Tetragonal Ti3RhZn2 from first principles

The starting structure is a calculated one from the Open Quantum Materials Database.

How was it computed?
PBEsol: plane-wave DFT, gave the structure
HSE06: hybrid DFT, relaxed for itself

Computing times, on virtual CPUs of a shared AMD EPYC server
Method | k-points | One run
PBEsol | 12×12×4 | 39 s on 1 CPU
r2SCAN | 12×12×4 | 37 s on 1 CPU
HSE06 | 10×10×3 | 64 s on 4 CPUs
HSE03 | 10×10×3 | 46 s on 4 CPUs
One run is the wall time to compute the 6-atom cell from scratch, at fixed geometry with those k-points, plus any analysis of its bands, orbitals and charges, which differs between methods.

The plasma energy is the unscreened one, from the bands' slopes on the Fermi surface, which was sampled on a fine grid of its own, and not on the k-mesh. It is not the plasmon's energy, which is shifted by transitions between bands. Among metals that have been measured, Drude fits to optical data mostly come within 10% of such values for simple and noble metals. They are up to about 40% lower for transition metals and their compounds, and lower still for strongly correlated ones. The mean over directions is a root mean square, and can be far from the value in any one direction: here the values in the basal plane and along c differ by a factor of up to 2.4. The resistivity is only the part that phonons cause in a perfect, ordered crystal, by the Boltzmann equation with harmonic phonons and no thermal expansion. In tests, half of 74 compounds measured 1.1 to 2 times r2SCAN's value, or 1.2 to 2.1 times PBEsol's, in part from their defects. A quarter measured more, carbides often several times as much, and a few about a third less than was computed. With a mean free path under about 3 nm a real metal's resistivity begins to saturate. That is left out, and may be why PBEsol puts titanium's and vanadium's about 25% high. The mean over directions is the inverse of the mean conductivity, and is near a polycrystal's value. HSE06 tends to make a metal's bands too wide and its moments too large, so a GGA is often nearer to measurement.

Where are the atoms?
{"space_group": "P4mm (No. 99)", "abc_angstrom": [3.117, 3.117, 9.197], "angles": [90, 90, 90], "sites": [["Ti", "1a", 0, 0, 0.0002], ["Ti", "1a", 0, 0, 0.3433], ["Ti", "1b", 0.5, 0.5, 0.5253], ["Zn", "1a", 0, 0, 0.6954], ["Zn", "1b", 0.5, 0.5, 0.1721], ["Rh", "1b", 0.5, 0.5, 0.8546]]}

What does the calculation predict?
Method | Formation energy (eV/atom) | Volume per atom (Å³) | Resistivity from phonons at 300 K (mean over directions), in μΩ cm | Drude plasma energy (mean over directions), in eV
PBEsol | −0.380 | 14.89 | 80.5 | 2.77
HSE06 | −0.440 | 15.25 | n/a | n/a

It has no band gap in PBEsol, and the states at the Fermi level are mainly Ti d. It has none in HSE06 or HSE03 either.

What is known of its stability?
At 0 K, PBEsol finds no imaginary vibration in a supercell of 192 atoms.